Crystal record: Cs6K4CuAgSb4 (P2/m)

Cs6K4CuAgSb4 was derived from Cs3K2AgSb2 (R-3m) by replacing 50% of the Ag by Cu in an ordered pattern.

Method
We optimised the atoms and lattice with plane-wave HSE06 in VASP, keeping the symmetry. We then ran the hybrid PBE0 (VASP) on the result. For comparison we relaxed it with r2SCAN (VASP) and the machine-learned potential SevenNet-0.

Computing times, on virtual CPUs of a shared Intel Xeon server
Method | k-points | One run
HSE06 (VASP) | 2×2×2 | 8.5 min on 16 CPUs
r2SCAN (VASP) | 4×3×3 | 5.1 min on 16 CPUs
MS0 (VASP) | 4×3×3 | 11 min on 8 CPUs
PBE0 (VASP) | 3×2×2 | 6.7 min on 16 CPUs
SevenNet-0 | n/a | under 1 s on 1 CPU
One run is the wall time to compute the 16-atom cell from scratch, at fixed geometry with those k-points, plus any analysis of its bands, orbitals and charges, which differs between methods. Semilocal runs correct the energies, forces and stresses of HSE06 (VASP) for a coarse k-mesh, and a single run's time leaves them out.

Spin-orbit coupling is left out of the properties listed below, though the crystal holds Sb. PBE0 is a global hybrid on PBE. PBE0 typically makes a semiconductor's gap 0.5 eV too wide. The HSE06 k-mesh is coarse, which can put its gap about 0.1 eV off.

Structure
data_Cs6K4CuAgSb4
_symmetry_space_group_name_H-M 'P2/m'
_symmetry_Int_Tables_number 10
_cell_length_a 10.415
_cell_length_b 6.289
_cell_length_c 10.889
_cell_angle_alpha 90
_cell_angle_beta 110.5
_cell_angle_gamma 90
loop_
_atom_site_label
_atom_site_fract_x
_atom_site_fract_y
_atom_site_fract_z
K1 0.1421 0 0.7142
K2 0.1471 0.5 0.2158
Cu1 0.5 0 0.5
Ag1 0.5 0.5 0
Sb1 0.7759 0.5 0.0925
Sb2 0.24 0 0.4143
Cs1 0 0 0
Cs2 0 0.5 0.5
Cs3 0.4115 0 0.1395
Cs4 0.5877 0.5 0.3647

Properties
Property | Method and value
Band gap (eV) | HSE06 gives 1.58, r2SCAN gives 1.50, PBE0 gives 2.18
Formation energy (eV/atom) | HSE06 gives −0.454, r2SCAN gives −0.532, SevenNet-0 gives −0.374
Volume per atom (Å³) | HSE06 gives 41.76, r2SCAN gives 41.14, SevenNet-0 gives 42.65
Bulk modulus (GPa) | SevenNet-0 gives 14
Harmonic-mean electron mass (m_e) | r2SCAN gives 0.219

In HSE06 the gap is indirect. Local-orbital PBEsol in the program SIESTA disagrees on the band gap, giving 0.85 eV.

Stability
At 0 K, SevenNet-0 finds no imaginary vibration in a supercell of 32 atoms.